Crystal record: Sb2PI (P3m1)

This crystal was built from Sb2PBr (P3m1; itself made from BiTe by substitution) by replacing Br by I.

Method
Structure relaxed by PBE+D3(BJ) in the program VASP.

Computing times, on virtual CPUs of a shared server
Method | k-points | One run
PBE+D3(BJ) (VASP) | 9×9×1 | 4.1 min on 1 CPU
LAK (VASP) | 9×9×1 | 50 min on 1 CPU
One run is the wall time to compute the 12-atom cell from scratch, at fixed geometry with those k-points, plus any analysis of its bands, orbitals and charges, which differs between methods.

A machine-learned potential finds that this structure, once disturbed, distorts and gains at least 45 meV per atom. The density of states is a broadened average over interpolated bands, and can be 20% or more from the value at the Fermi level itself. The formation energy's elemental references include the I2 molecule and orthorhombic P.

Structure
The crystal is trigonal (P3m1). Its primitive cell in POSCAR format:
Sb2PI
1.0
3.9196 0 0
-1.9598 3.3945 0
0 0 24.7662
P I Sb
3 3 6
Direct
0.6667 0.3333 0.9648
0 0 0.3492
0.6667 0.3333 0.2144
0.3333 0.6667 0.0622
0 0 0.6123
0.3333 0.6667 0.8
0.3333 0.6667 0.2932
0.6667 0.3333 0.7057
0 0 0.9102
0 0 0.1572
0.6667 0.3333 0.4297
0.3333 0.6667 0.501

Properties
Property | PBE+D3(BJ)
Formation energy (eV/atom) | −0.053
Volume per atom (Å³) | 27.46
Density of states within 0.4 eV of E_F (states/eV per atom) | 0.42

It has no band gap in PBE+D3(BJ), and the states at the Fermi level are mainly Sb p and I p.